Relaxed structures from a DFT study of Bi on S's site in WS2 (P63/mmc)

They can include metastable forms and reference structures, such as a clean host or a free molecule. Learned potentials proposed many of the starting structures, and made any amorphous part.

A periodic cell (BiS35W18, charge +1, net moment 2 μB), relaxed in DD-RSH-CAM:
54
Lattice="9.5115 0 0 4.7557 8.2372 0 0 0 12.4942" pbc="T T T"
S 1.589 0.913 1.526
S 4.758 0.912 1.525
S 7.928 0.912 1.527
S 3.179 3.66 1.525
S 6.338 3.657 1.524
S 9.516 3.66 1.522
S 4.758 6.4 1.524
S 7.931 6.406 1.523
S 11.098 6.405 1.525
W 3.174 1.827 3.071
W 6.332 1.827 3.073
W 9.508 1.824 3.07
W 4.754 4.57 3.078
W 7.918 4.572 3.066
W 11.101 4.571 3.07
W 6.338 7.308 3.07
W 9.508 7.315 3.077
W 12.681 7.307 3.071
S 1.6 0.906 4.606
S 4.757 0.914 4.627
S 7.917 0.907 4.608
S 3.176 3.66 4.626
S 6.344 3.662 4.626
S 9.511 3.675 4.601
S 4.76 6.403 4.627
S 7.928 6.403 4.624
S 11.101 6.404 4.624
Bi 9.51 1.84 7.225
S 3.144 1.821 7.895
S 6.359 1.824 7.889
S 4.751 4.569 7.902
S 7.924 4.569 7.9
S 11.089 4.566 7.897
S 6.33 7.312 7.899
S 9.508 7.317 7.895
S 12.69 7.313 7.89
W 4.759 0.92 9.435
W 3.162 3.653 9.443
W 6.35 3.65 9.439
W 4.754 6.416 9.443
W 7.931 6.408 9.446
W 11.102 6.408 9.442
W 1.586 0.89 9.475
W 7.964 0.91 9.457
W 9.512 3.699 9.474
S 3.172 1.824 10.997
S 6.348 1.821 10.985
S 9.517 1.837 10.982
S 4.756 4.571 10.975
S 7.911 4.579 11.006
S 11.107 4.586 11.004
S 6.344 7.308 11.009
S 9.514 7.328 10.985
S 12.675 7.32 10.995

A periodic cell (BiS35W18, net moment 1 μB), relaxed in DD-RSH-CAM:
54
Lattice="9.5115 0 0 4.7557 8.2372 0 0 0 12.4942" pbc="T T T"
S 1.589 0.914 1.528
S 4.758 0.911 1.527
S 7.928 0.913 1.527
S 3.179 3.661 1.528
S 6.341 3.66 1.526
S 9.516 3.659 1.527
S 4.76 6.401 1.526
S 7.931 6.405 1.526
S 11.097 6.405 1.527
W 3.174 1.827 3.076
W 6.333 1.827 3.074
W 9.509 1.823 3.075
W 4.756 4.571 3.081
W 7.92 4.572 3.074
W 11.101 4.572 3.075
W 6.34 7.309 3.074
W 9.51 7.315 3.081
W 12.681 7.308 3.073
S 1.6 0.904 4.612
S 4.759 0.914 4.631
S 7.914 0.904 4.61
S 3.177 3.66 4.632
S 6.344 3.66 4.631
S 9.513 3.67 4.611
S 4.76 6.404 4.631
S 7.929 6.404 4.631
S 11.102 6.404 4.63
Bi 9.498 1.815 7.271
S 3.175 1.833 7.874
S 6.325 1.818 7.863
S 4.756 4.571 7.88
S 7.934 4.557 7.888
S 11.102 4.566 7.879
S 6.335 7.331 7.885
S 9.508 7.315 7.885
S 12.668 7.312 7.866
W 1.623 0.932 9.449
W 4.759 0.917 9.431
W 7.903 0.907 9.423
W 6.348 3.64 9.42
W 3.172 3.656 9.43
W 4.747 6.419 9.418
W 7.93 6.406 9.428
W 11.102 6.404 9.43
W 9.542 3.68 9.457
S 9.507 1.821 10.94
S 3.184 1.833 10.995
S 6.336 1.829 10.981
S 4.764 4.578 10.957
S 7.922 4.572 10.979
S 11.111 4.58 10.995
S 6.338 7.317 10.976
S 9.508 7.315 10.975
S 12.683 7.312 10.978

A periodic cell (BiS35W18, charge -1), relaxed in DD-RSH-CAM:
54
Lattice="9.5115 0 0 4.7557 8.2372 0 0 0 12.4942" pbc="T T T"
S 1.586 0.915 1.53
S 4.757 0.912 1.53
S 7.929 0.914 1.53
S 3.176 3.66 1.531
S 6.341 3.66 1.53
S 9.514 3.658 1.53
S 4.758 6.402 1.53
S 7.929 6.405 1.529
S 11.097 6.405 1.529
W 3.172 1.826 3.079
W 6.335 1.826 3.079
W 9.509 1.824 3.083
W 4.755 4.571 3.084
W 7.922 4.572 3.078
W 11.098 4.572 3.078
W 6.34 7.312 3.077
W 9.509 7.315 3.084
W 12.679 7.311 3.078
S 1.597 0.906 4.622
S 4.758 0.913 4.635
S 7.918 0.906 4.623
S 3.175 3.66 4.635
S 6.343 3.66 4.635
S 9.513 3.67 4.621
S 4.759 6.404 4.635
S 7.928 6.404 4.633
S 11.1 6.403 4.634
Bi 9.515 1.832 7.353
S 3.179 1.821 7.879
S 6.329 1.823 7.877
S 4.753 4.57 7.876
S 7.918 4.591 7.89
S 11.097 4.585 7.883
S 6.352 7.3 7.888
S 9.511 7.318 7.901
S 12.672 7.308 7.88
W 1.623 0.894 9.434
W 4.763 0.921 9.444
W 7.905 0.901 9.433
W 3.177 3.662 9.426
W 6.337 3.661 9.427
W 9.514 3.703 9.437
W 4.757 6.4 9.428
W 11.106 6.408 9.446
W 7.93 6.408 9.452
S 9.514 1.828 10.919
S 3.176 1.835 10.984
S 6.339 1.838 10.986
S 4.752 4.568 10.976
S 7.906 4.57 10.986
S 11.11 4.573 10.985
S 6.328 7.304 10.986
S 9.517 7.323 10.991
S 12.692 7.31 10.987

A periodic cell (BiS35W18, charge +1), relaxed in DD-RSH-CAM:
54
Lattice="9.5115 0 0 4.7557 8.2372 0 0 0 12.4942" pbc="T T T"
S 1.588 0.913 1.519
S 4.758 0.913 1.517
S 7.926 0.913 1.517
S 3.18 3.662 1.519
S 6.337 3.66 1.517
S 9.515 3.662 1.516
S 4.76 6.402 1.516
S 7.931 6.406 1.517
S 11.095 6.406 1.519
W 3.174 1.829 3.064
W 6.329 1.829 3.065
W 9.507 1.825 3.062
W 4.755 4.572 3.072
W 7.917 4.573 3.063
W 11.099 4.572 3.066
W 6.338 7.31 3.063
W 9.507 7.318 3.071
W 12.678 7.309 3.063
S 1.598 0.909 4.599
S 4.756 0.917 4.62
S 7.914 0.909 4.597
S 3.176 3.662 4.62
S 6.342 3.662 4.62
S 9.511 3.668 4.596
S 4.758 6.408 4.62
S 7.927 6.408 4.619
S 11.099 6.409 4.618
Bi 9.493 1.813 7.239
S 3.172 1.835 7.868
S 6.327 1.817 7.862
S 7.938 4.538 7.893
S 4.752 4.567 7.885
S 11.104 4.56 7.881
S 6.321 7.343 7.883
S 9.509 7.317 7.881
S 12.672 7.317 7.863
W 1.622 0.944 9.445
W 4.755 0.921 9.425
W 7.91 0.912 9.413
W 3.17 3.647 9.433
W 6.347 3.631 9.417
W 4.743 6.428 9.411
W 7.934 6.409 9.412
W 11.101 6.404 9.422
W 9.549 3.689 9.465
S 9.507 1.825 10.935
S 4.764 4.586 10.945
S 3.18 1.831 10.998
S 6.338 1.829 10.974
S 7.922 4.582 10.973
S 11.115 4.591 10.998
S 6.345 7.322 10.962
S 9.505 7.318 10.967
S 12.681 7.319 10.97
